Relaxed structures: Nb3Bi

In Nb3Bi, a fraction x of the Bi atoms was replaced by Sb. Every composition used one cell of 16 atoms with 4 of these sites, and the atoms and the lattice relaxed.

Nb12Bi3Sb (Fm-3), relaxed in PBEsol (VASP):
{"group": "Fm-3", "cell": {"a": 10.577}, "sites": [["Bi", "4b", 0, 0, 0.5], ["Bi", "8c", 0.25, 0.25, 0.25], ["Nb", "48h", 0, 0.1243, 0.2475], ["Sb", "4a", 0, 0, 0]]}

Nb12BiSb3 (Fm-3), relaxed in PBEsol (VASP):
{"group": "Fm-3", "cell": {"a": 10.506}, "sites": [["Bi", "4b", 0, 0, 0.5], ["Nb", "48h", 0, 0.2476, 0.1256], ["Sb", "4a", 0, 0, 0], ["Sb", "8c", 0.25, 0.25, 0.25]]}
